Relaxed structures: In2GaP2Sb

In In2GaP2Sb, every P atom was replaced by N or As. Each began in the structure of In2GaP2Sb, and the atoms and the lattice relaxed within its symmetry.

In2GaAs2Sb (P3m1), relaxed in PBE (VASP):
{"group": "P3m1", "cell": {"a": 4.383, "c": 10.8}, "sites": [["As", "1b", "1/3", "2/3", 0.0787], ["As", "1c", "2/3", "1/3", 0.4106], ["Ga", "1a", 0, 0, 0.0126], ["In", "1b", "1/3", "2/3", 0.3276], ["In", "1c", "2/3", "1/3", 0.657], ["Sb", "1a", 0, 0, 0.7635]]}

In2GaAs2Sb (P3m1), held on the lattice of In2GaP2Sb, relaxed in PBE (VASP):
{"group": "P3m1", "cell": {"a": 4.261, "c": 10.579}, "sites": [["As", "1b", "1/3", "2/3", 0.0779], ["As", "1c", "2/3", "1/3", 0.4104], ["Ga", "1a", 0, 0, 0.0138], ["In", "1b", "1/3", "2/3", 0.3263], ["In", "1c", "2/3", "1/3", 0.6559], ["Sb", "1a", 0, 0, 0.7658]]}
